Relaxed structures: BeHg3Te4

In BeHg3Te4, a fraction x of the Te atoms was replaced by S. Every composition used one cell of 8 atoms with 4 of these sites, and the atoms and the lattice relaxed.

BeHg3Te4 (Amm2), relaxed in r2SCAN (VASP):
{"group": "Amm2", "cell": {"a": 4.475, "b": 8.974, "c": 12.76}, "sites": [["Be", "2b", 0.5, 0, 0.0007], ["Hg", "2b", 0.5, 0, 0.5038], ["Hg", "4d", 0, 0.2434, 0.75], ["Te", "2a", 0, 0, 0.3744], ["Te", "2a", 0, 0, 0.8941], ["Te", "4e", 0.5, 0.2274, 0.1135]]}

BeHg3Te4 (Amm2), relaxed in PBEsol (VASP):
{"group": "Amm2", "cell": {"a": 4.435, "b": 8.897, "c": 12.649}, "sites": [["Be", "2b", 0.5, 0, 0.9997], ["Hg", "2b", 0.5, 0, 0.5044], ["Hg", "4d", 0, 0.2437, 0.75], ["Te", "2a", 0, 0, 0.3746], ["Te", "2a", 0, 0, 0.8942], ["Te", "4e", 0.5, 0.2271, 0.1136]]}

BeHg3Te4 (Amm2), relaxed in LDA (Quantum ESPRESSO):
{"group": "Amm2", "cell": {"a": 4.393, "b": 8.815, "c": 12.531}, "sites": [["Be", "2b", 0.5, 0, 0.9993], ["Hg", "2b", 0.5, 0, 0.5049], ["Hg", "4d", 0, 0.2432, 0.7499], ["Te", "2a", 0, 0, 0.3746], ["Te", "2a", 0, 0, 0.8943], ["Te", "4e", 0.5, 0.2266, 0.1135]]}

BeHg3Te4 (Amm2), relaxed in r2SCAN+D3(BJ) (VASP):
{"group": "Amm2", "cell": {"a": 4.442, "b": 8.922, "c": 12.684}, "sites": [["Be", "2b", 0.5, 0, 0.0004], ["Hg", "2b", 0.5, 0, 0.5043], ["Hg", "4d", 0, 0.2426, 0.7501], ["Te", "2a", 0, 0, 0.3741], ["Te", "2a", 0, 0, 0.8944], ["Te", "4e", 0.5, 0.2271, 0.1134]]}

BeHg3Te4 (Amm2), relaxed in mBEEF (VASP):
{"group": "Amm2", "cell": {"a": 4.451, "b": 8.896, "c": 12.67}, "sites": [["Be", "2b", 0.5, 0, 0.0012], ["Hg", "2b", 0.5, 0, 0.5025], ["Hg", "4d", 0, 0.2451, 0.7499], ["Te", "2a", 0, 0, 0.3749], ["Te", "2a", 0, 0, 0.893], ["Te", "4e", 0.5, 0.2292, 0.1143]]}

BeHg3Te3S (Pm), relaxed in PBEsol (VASP):
{"group": "Pm", "cell": {"a": 7.429, "b": 4.356, "c": 7.58, "beta": 109.6}, "sites": [["Be", "1b", 0.039, 0.5, 0.0188], ["Hg", "1a", 0.4938, 0, 0.0103], ["Hg", "1a", 0.9784, 0, 0.4917], ["Hg", "1b", 0.4868, 0.5, 0.4683], ["S", "1b", 0.3414, 0.5, 0.1099], ["Te", "1a", 0.3725, 0, 0.6237], ["Te", "1a", 0.903, 0, 0.1083], ["Te", "1b", 0.8851, 0.5, 0.6692]]}

BeHg3Te3S (Pm), relaxed in mBEEF (VASP):
{"group": "Pm", "cell": {"a": 7.486, "b": 4.401, "c": 7.572, "beta": 109.51}, "sites": [["Be", "1b", 0.0412, 0.5, 0.0176], ["Hg", "1a", 0.5037, 0, 0.0042], ["Hg", "1a", 0.9778, 0, 0.4961], ["Hg", "1b", 0.4857, 0.5, 0.4751], ["S", "1b", 0.3376, 0.5, 0.1096], ["Te", "1a", 0.3679, 0, 0.6199], ["Te", "1a", 0.904, 0, 0.1127], ["Te", "1b", 0.8822, 0.5, 0.6647]]}

BeHg3Te2S2 (Amm2), unstable to distortion according to a learned potential, relaxed in PBEsol (VASP):
{"group": "Amm2", "cell": {"a": 4.152, "b": 8.55, "c": 11.961}, "sites": [["Be", "2b", 0.5, 0, 0.986], ["Hg", "2b", 0.5, 0, 0.4919], ["Hg", "4d", 0, 0.2408, 0.7661], ["S", "2a", 0, 0, 0.3709], ["S", "2a", 0, 0, 0.8972], ["Te", "4e", 0.5, 0.2268, 0.1109]]}

BeHg3Te2S2 (Amm2), unstable to distortion according to a learned potential, relaxed in LDA (Quantum ESPRESSO):
{"group": "Amm2", "cell": {"a": 4.111, "b": 8.47, "c": 11.824}, "sites": [["Be", "2b", 0.5, 0, 0.9862], ["Hg", "2b", 0.5, 0, 0.4902], ["Hg", "4d", 0, 0.2394, 0.7671], ["S", "2a", 0, 0, 0.3699], ["S", "2a", 0, 0, 0.8977], ["Te", "4e", 0.5, 0.2268, 0.1109]]}

BeHg3Te2S2 (Amm2), unstable to distortion according to a learned potential, relaxed in r2SCAN+D3(BJ) (VASP):
{"group": "Amm2", "cell": {"a": 4.16, "b": 8.58, "c": 11.984}, "sites": [["Be", "2b", 0.5, 0, 0.9879], ["Hg", "2b", 0.5, 0, 0.4912], ["Hg", "4d", 0, 0.2388, 0.7659], ["S", "2a", 0, 0, 0.3692], ["S", "2a", 0, 0, 0.8984], ["Te", "4e", 0.5, 0.2276, 0.1107]]}

BeHg3Te2S2 (Amm2), unstable to distortion according to a learned potential, relaxed in mBEEF (VASP):
{"group": "Amm2", "cell": {"a": 4.193, "b": 8.554, "c": 12.06}, "sites": [["Be", "2b", 0.5, 0, 0.9872], ["Hg", "2b", 0.5, 0, 0.4953], ["Hg", "4d", 0, 0.2449, 0.7617], ["S", "2a", 0, 0, 0.3737], ["S", "2a", 0, 0, 0.8964], ["Te", "4e", 0.5, 0.2279, 0.112]]}

BeHg3TeS3 (Amm2), relaxed in PBEsol (VASP):
{"group": "Amm2", "cell": {"a": 4.136, "b": 8.093, "c": 11.653}, "sites": [["Be", "2b", 0.5, 0, 0.0184], ["Hg", "2b", 0.5, 0, 0.4985], ["Hg", "4d", 0, 0.2449, 0.241], ["S", "2a", 0, 0, 0.3784], ["S", "4e", 0.5, 0.2218, 0.1122], ["Te", "2a", 0, 0, 0.8983]]}

BeHg3TeS3 (Amm2), relaxed in mBEEF (VASP):
{"group": "Amm2", "cell": {"a": 4.168, "b": 8.196, "c": 11.695}, "sites": [["Be", "2b", 0.5, 0, 0.02], ["Hg", "2b", 0.5, 0, 0.4955], ["Hg", "4d", 0, 0.2494, 0.2431], ["S", "2a", 0, 0, 0.3777], ["S", "4e", 0.5, 0.2201, 0.1119], ["Te", "2a", 0, 0, 0.8969]]}

BeHg3S4 (Amm2), relaxed in LDA (Quantum ESPRESSO):
{"group": "Amm2", "cell": {"a": 3.892, "b": 7.873, "c": 11.242}, "sites": [["Be", "2b", 0.5, 0, 0.0003], ["Hg", "2b", 0.5, 0, 0.5084], ["Hg", "4d", 0, 0.2408, 0.7505], ["S", "2a", 0, 0, 0.3739], ["S", "2a", 0, 0, 0.8988], ["S", "4e", 0.5, 0.2185, 0.1088]]}

BeHg3S4 (Amm2), relaxed in mBEEF (VASP):
{"group": "Amm2", "cell": {"a": 3.989, "b": 8.001, "c": 11.446}, "sites": [["Be", "2b", 0.5, 0, 0.0047], ["Hg", "2b", 0.5, 0, 0.5036], ["Hg", "4d", 0, 0.2404, 0.7504], ["S", "2a", 0, 0, 0.3732], ["S", "2a", 0, 0, 0.8994], ["S", "4e", 0.5, 0.2204, 0.1091]]}
